Relaxed structures: C6H6BIO2

In C6H6BIO2, every B atom was replaced by Al or Ga. Each began in the structure of C6H6BIO2, and the atoms and the lattice relaxed within its symmetry.

C6H6BIO2 (P-1), relaxed in HSE06+D3 (VASP):
{"group": "P-1", "cell": {"a": 4.867, "b": 7.201, "c": 11.114, "alpha": 93.64, "beta": 92.33, "gamma": 95.74}, "sites": [["B", "2i", 0.4856, 0.7823, 0.6119], ["C", "2i", 0.277, 0.2889, 0.7094], ["C", "2i", 0.2932, 0.4537, 0.6512], ["C", "2i", 0.3519, 0.4104, 0.2072], ["C", "2i", 0.3632, 0.5748, 0.1481], ["C", "2i", 0.4526, 0.2738, 0.8088], ["C", "2i", 0.4812, 0.6082, 0.6898], ["H", "2i", 0.1006, 0.1558, 0.4007], ["H", "2i", 0.127, 0.1732, 0.678], ["H", "2i", 0.1555, 0.4645, 0.5734], ["H", "2i", 0.2313, 0.5859, 0.0687], ["H", "2i", 0.2646, 0.9275, 0.5069], ["H", "2i", 0.4463, 0.1451, 0.8545], ["I", "2i", 0.0896, 0.184, 0.1256], ["O", "2i", 0.2415, 0.8271, 0.563], ["O", "2i", 0.2812, 0.1111, 0.4164]]}

C6H6AlIO2 (P-1), relaxed in rVV10 (our DFT code):
{"group": "P-1", "cell": {"a": 5.242, "b": 7.765, "c": 9.997, "alpha": 74.59, "beta": 89.35, "gamma": 84.67}, "sites": [["Al", "2i", 0.4836, 0.7658, 0.4141], ["C", "2i", 0.2745, 0.7127, 0.7041], ["C", "2i", 0.3024, 0.5693, 0.6425], ["C", "2i", 0.3323, 0.5601, 0.213], ["C", "2i", 0.3477, 0.4138, 0.1552], ["C", "2i", 0.4556, 0.7236, 0.8022], ["C", "2i", 0.4983, 0.5729, 0.3182], ["H", "2i", 0.0602, 0.8934, 0.397], ["H", "2i", 0.1123, 0.8138, 0.6757], ["H", "2i", 0.1508, 0.5598, 0.5709], ["H", "2i", 0.2101, 0.407, 0.0763], ["H", "2i", 0.2387, 0.0995, 0.4715], ["H", "2i", 0.4424, 0.8366, 0.8481], ["I", "2i", 0.0535, 0.7784, 0.1149], ["O", "2i", 0.2284, 0.1849, 0.5311], ["O", "2i", 0.235, 0.9346, 0.3862]]}

C6H6AlIO2 (P-1), relaxed in r2SCAN+D3(BJ) (our DFT code):
{"group": "P-1", "cell": {"a": 5.234, "b": 7.69, "c": 10.049, "alpha": 74.25, "beta": 89.66, "gamma": 85.11}, "sites": [["Al", "2i", 0.4751, 0.7594, 0.4262], ["C", "2i", 0.2707, 0.713, 0.6982], ["C", "2i", 0.3045, 0.5712, 0.6355], ["C", "2i", 0.3349, 0.5579, 0.2188], ["C", "2i", 0.3554, 0.4128, 0.16], ["C", "2i", 0.4477, 0.7238, 0.7973], ["C", "2i", 0.4956, 0.5705, 0.3254], ["H", "2i", 0.0577, 0.8915, 0.4001], ["H", "2i", 0.1081, 0.8129, 0.6693], ["H", "2i", 0.1535, 0.5602, 0.5644], ["H", "2i", 0.2211, 0.4069, 0.0802], ["H", "2i", 0.2397, 0.0986, 0.4717], ["H", "2i", 0.4311, 0.8358, 0.8437], ["I", "2i", 0.0575, 0.7733, 0.1217], ["O", "2i", 0.2321, 0.9304, 0.3904], ["O", "2i", 0.2346, 0.1856, 0.5282]]}
